Crystal record: BaAuInGe2 (I-4m2)

BaAuInGe2 was derived from BaAuAgGe2 (I-4m2) by replacing Ag by In.

Method
The geometry is from r2SCAN (our DFT code, 500 eV cutoff) under symmetry constraints. Values from PBEsol (our DFT code) follow a separate relaxation.

Computing times, on virtual CPUs of a shared AMD EPYC server
Method | k-points | One run
r2SCAN (our DFT code) | 8×8×8 | 67 s on 1 CPU
PBEsol (our DFT code) | 8×8×8 | 42 s on 1 CPU
SCAN+rVV10 (VASP) | 8×8×8 | not given
LAK (VASP) | 8×8×8 | not given
HSE06 (our DFT code) | 7×7×7 | 74 s on 4 CPUs
HSE03 (our DFT code) | 7×7×7 | 69 s on 4 CPUs
One run is the wall time to compute the 5-atom cell from scratch, at fixed geometry with those k-points, plus any analysis of its bands, orbitals and charges, which differs between methods.

The plasma energy is the unscreened one, from the bands' slopes on the Fermi surface, which was sampled on a fine grid of its own, and not on the k-mesh. It is not the plasmon's energy, which is shifted by transitions between bands. Among metals that have been measured, Drude fits to optical data mostly come within 10% of such values for simple and noble metals. They are up to about 40% lower for transition metals and their compounds, and lower still for strongly correlated ones. The mean over directions is a root mean square. Spin-orbit coupling can matter with Au: in tests on metals with 5d elements, it lowered the plasma energy by 5% typically and 17% at most. The product ρλ of resistivity and mean free path follows from the Fermi surface alone, which was sampled on a fine grid of its own, and not on the k-mesh. It assumes one mean free path λ for all electrons, and gives neither ρ nor λ by itself. The smaller it is, the less resistivity a thin film's or wire's surfaces add. As a guide to real films it is rough: among metals that have been measured, fits to resistivity against thickness match it for some, and are larger for most, at times tenfold. The mean over directions is a harmonic one. Spin-orbit coupling can matter with Au: in tests on W and Pt, it raised ρλ by 10 to 25%.

Structure
The crystal is tetragonal (I-4m2). Its primitive cell in POSCAR format:
BaAuInGe2
1.0
0 -4.7216 0
-4.7216 0 0
2.3608 -2.3608 -5.4706
Ge In Ba Au
2 1 1 1
Direct
0.3833 0.6167 0.2333
0.6167 0.3833 0.7667
0.25 0.25 0.5
0 0 0
0.75 0.75 0.5

Stability
At 0 K, PBEsol finds it unstable, with imaginary vibration at the zone centre (down to 36i cm⁻¹).

Properties
Formation energy (eV/atom): r2SCAN gives −0.461, PBEsol gives −0.450
Volume per atom (Å³): r2SCAN gives 24.39, PBEsol gives 23.61
Drude plasma energy (mean over directions), in eV: r2SCAN gives 3.57, PBEsol gives 3.47
Resistivity times mean free path, ρλ (mean over directions), in 10⁻¹⁶ Ω m²: r2SCAN gives 32.1, PBEsol gives 33.3

It has no band gap in r2SCAN. It has none in HSE06 or HSE03 either.